Relaxed structures: HfSi

Films of HfSi were cut with (001) or (100) faces. Each has the bulk's composition, and bare surfaces. The in-plane lattice was held at the bulk's, and all atoms relaxed.

The (001) surface of HfSi (Pnma), 10.4 Å film, relaxed in r2SCAN (VASP):
16
Lattice="6.8618 0 0 0 3.7703 0 0 0 22.2749" pbc="T T F"
Si 3.245 2.828 6.41
Hf 1.175 0.943 6.677
Si 3.688 0.943 7.835
Hf 5.708 2.828 7.858
Si 0.283 0.943 9.137
Hf 2.203 2.828 9.174
Hf 4.592 0.943 10.432
Si 6.553 2.828 10.561
Si 3.122 2.828 11.714
Hf 1.161 0.943 11.843
Si 3.714 0.943 13.138
Hf 5.634 2.828 13.101
Si 0.257 0.943 14.44
Hf 2.277 2.828 14.417
Hf 4.606 0.943 15.598
Si 6.676 2.828 15.864

The (100) surface of HfSi (Pnma), 10.3 Å film, relaxed in r2SCAN (VASP):
12
Lattice="3.7703 0 0 0 5.2208 0 0 0 22.2391" pbc="T T F"
Hf 0.943 2.027 6.801
Si 0.943 4.585 7.206
Si 2.828 0.685 7.965
Hf 2.828 3.253 8.901
Hf 0.943 0.66 9.896
Si 0.943 3.327 10.83
Si 2.828 1.894 11.409
Hf 2.828 4.561 12.343
Hf 0.943 1.967 13.338
Si 0.943 4.536 14.274
Si 2.828 0.635 15.033
Hf 2.828 3.194 15.438

The (100) surface of HfSi (Pnma), 10.3 Å film, relaxed in PBEsol (GPAW):
12
Lattice="3.7666 0 0 0 5.2104 0 0 0 22.2391" pbc="T T F"
Hf 0.942 2.029 6.805
Si 0.942 4.58 7.217
Si 2.825 0.692 7.98
Hf 2.825 3.253 8.905
Hf 0.942 0.657 9.903
Si 0.942 3.325 10.829
Si 2.825 1.885 11.41
Hf 2.825 4.553 12.336
Hf 0.942 1.957 13.334
Si 0.942 4.518 14.259
Si 2.825 0.63 15.022
Hf 2.825 3.181 15.434
